Computed properties of Sc3SiCP2N (Pm)

This crystal was derived from Ga3SiCN3 (Pm) by replacing 66.7% of the N by P in an ordered pattern, then replacing Ga by Sc.

Structure relaxed by r2SCAN in the program VASP. Relaxed separately: PBEsol (VASP) and the machine-learned potential MACE-MPA-0.

Computing times, on virtual CPUs of a shared Intel Xeon server
Method | k-points | One run
r2SCAN (VASP) | 6×10×6 | 5.7 min on 2 CPUs
PBEsol (VASP) | 6×10×6 | 5.1 min on 1 CPU
MGGAC (VASP) | 6×10×6 | 4.4 min on 2 CPUs
HSE06 (VASP) | 6×10×6 | 32 min on 16 CPUs
MACE-MPA-0 | n/a | under 1 s on 1 CPU
One run is the wall time to compute the 8-atom cell from scratch, at fixed geometry with those k-points, plus any analysis of its bands, orbitals and charges, which differs between methods. HSE06 (VASP) takes its exact exchange from every second k-point along each axis.

An atom moved by 0.9 Å as the cell relaxed, so its bonds may not be those that it was built with. The formation energy's elemental references include diamond-cubic C and orthorhombic P. The density of states is a broadened average over interpolated bands, and can be 20% or more from the value at the Fermi level itself.

data_Sc3SiCP2N
_symmetry_space_group_name_H-M 'Pm'
_symmetry_Int_Tables_number 6
_cell_length_a 6.064
_cell_length_b 3.365
_cell_length_c 6.252
_cell_angle_alpha 90
_cell_angle_beta 99.95
_cell_angle_gamma 90
loop_
_atom_site_label
_atom_site_fract_x
_atom_site_fract_y
_atom_site_fract_z
C1 0.4649 0 0.1885
N1 0.9187 0 0.5981
P1 0.3915 0.5 0.7148
P2 0.9384 0.5 0.1311
Si1 0.5467 0.5 0.072
Sc1 0.1275 0 0.8941
Sc2 0.1859 0 0.4119
Sc3 0.7352 0.5 0.5042

Property | Method and value
Formation energy (eV/atom) | r2SCAN gives −1.066, PBEsol gives −0.958, MACE-MPA-0 gives −0.933
Volume per atom (Å³) | r2SCAN gives 15.71, PBEsol gives 15.34, MACE-MPA-0 gives 15.72
Bulk modulus (GPa) | MACE-MPA-0 gives 103
Density of states at E_F (states/eV per atom) | r2SCAN gives 0.04, PBEsol gives 0.06

It has no band gap in r2SCAN, and the states at the Fermi level are mainly Sc d and P p. It has none in HSE06 either.

At 0 K, MACE-MPA-0 finds no imaginary vibration in a supercell of 16 atoms.